LiVNCl (P-6m2)

This crystal was derived from NaNbNCl (P-6m2; itself made from KNbS2 by substitution) by replacing Na by Li, then replacing Nb by V.

Structure relaxed by PBEsol in the program VASP. Relaxed separately: the machine-learned potential PET-OMat-S.

Computing times, on virtual CPUs of a shared server
Method | k-points | One run
PBEsol (VASP) | 14×14×3 | 4.1 min on 1 CPU
PET-OMat-S | n/a | under 1 s on 1 CPU
One run is the wall time to compute the 8-atom cell from scratch, at fixed geometry with those k-points, plus any analysis of its bands, orbitals and charges, which differs between methods.

A machine-learned potential finds that this structure, once disturbed, distorts and gains at least 237 meV per atom. The density of states is a broadened average over interpolated bands, and can be 20% or more from the value at the Fermi level itself. Bulk LiVNCl was computed with parallel spins. At its relaxed geometry under PBEsol, the lower of two antiparallel starts ends within 15 meV per magnetic atom, so the true order is left open.

The crystal is hexagonal (P-6m2). Its primitive cell in POSCAR format:
LiVNCl
1.0
2.906 0 0
-1.453 2.5167 0
0 0 12.8079
N Li Cl V
2 2 2 2
Direct
0 0 0.0926
0 0 0.9074
0.6667 0.3333 0.186
0.6667 0.3333 0.814
0.3333 0.6667 0.6325
0.3333 0.6667 0.3675
0.6667 0.3333 0
0.6667 0.3333 0.5

Method | Formation energy (eV/atom) | Spin moment per atom (μB) | Volume per atom (Å³) | Density of states at E_F (states/eV per atom)
PBEsol | −0.774 | 0.09 | 11.71 | 0.50
PET-OMat-S | −0.733 | n/a | 12.11 | n/a

It has no band gap in PBEsol, and the states at the Fermi level are mainly V d.

At 0 K, PET-OMat-S finds it unstable, with imaginary vibration at the zone centre (down to 167i cm⁻¹).